Tetragonal Rh2ZnAuBi8 from first principles

This crystal was built from RhPdBi4 (P4/mmm) by replacing 50% of the Pd by Zn in an ordered pattern, then replacing Pd by Au.

Structure relaxed by PBEsol in our DFT code. Relaxed separately: the hybrid HSE06 (our DFT code), the machine-learned potential PET-OMat-S and r2SCAN (VASP).

Computing times, on virtual CPUs of a shared AMD EPYC server
Method | k-points | One run
PBEsol (our DFT code) | 5×5×5 | 38 s on 1 CPU
r2SCAN (VASP) | 5×5×5 | not given
OFR2 (VASP) | 5×5×5 | not given
HSE03 (our DFT code) | 5×5×5 | 50 s on 8 CPUs
HSE06 (our DFT code) | 5×5×5 | 60 s on 8 CPUs
PET-OMat-S | n/a | under 1 s on 1 CPU
PBEsol+DMFT (w2dynamics) | 6×6×6 | not given
One run is the wall time to compute the 12-atom cell from scratch, at fixed geometry with those k-points, plus any analysis of its bands, orbitals and charges, which differs between methods. DMFT's k-points and times are for primitive cells, which can have fewer atoms, and one run covers its bands and all the iterations of its loop.

HSE06 tends to make a metal's bands too wide and its moments too large, so a GGA is often nearer to measurement. The density of states is a broadened average over interpolated bands, and can be 20% or more from the value at the Fermi level itself.

Property | PBEsol | HSE06 | PET-OMat-S | r2SCAN
Formation energy (eV/atom) | −0.098 | −0.148 | −0.071 | −0.053
Volume per atom (Å³) | 26.00 | 26.41 | 27.41 | 26.71
Bulk modulus (GPa) | 80 | n/a | 61 | n/a
Density of states within 0.4 eV of E_F (states/eV per atom) | 0.35 | 0.29 | n/a | 0.34
Shear modulus (GPa) | 22 | n/a | 13 | n/a
Debye temperature from elasticity (K) | 158 | n/a | 122 | n/a
Highest phonon at Γ (cm⁻¹) | 131 | 129 | 120 | n/a

It has no band gap in PBEsol, and the states at the Fermi level are mainly Bi p and Rh d. It has none in HSE03 or HSE06 either. Dynamical mean-field theory (PBEsol+DMFT in w2dynamics; U = 4.5 eV and J = 0.67 eV on Rh d) describes the paramagnet at 600 K. Such results depend on U and J. The paramagnet is a Fermi liquid. It has a mass enhancement of 1.0 and no large unscreened d moment.

At 0 K, PBEsol finds no imaginary vibration at the zone centre.

data_Rh2ZnAuBi8
_symmetry_space_group_name_H-M 'I4/mmm'
_symmetry_Int_Tables_number 139
_cell_length_a 6.752
_cell_length_b 6.752
_cell_length_c 13.686
_cell_angle_alpha 90
_cell_angle_beta 90
_cell_angle_gamma 90
loop_
_atom_site_label
_atom_site_fract_x
_atom_site_fract_y
_atom_site_fract_z
Rh1 0 0.5 0.25
Zn1 0 0 0.5
Au1 0 0 0
Bi1 0.2501 0.2501 0.1314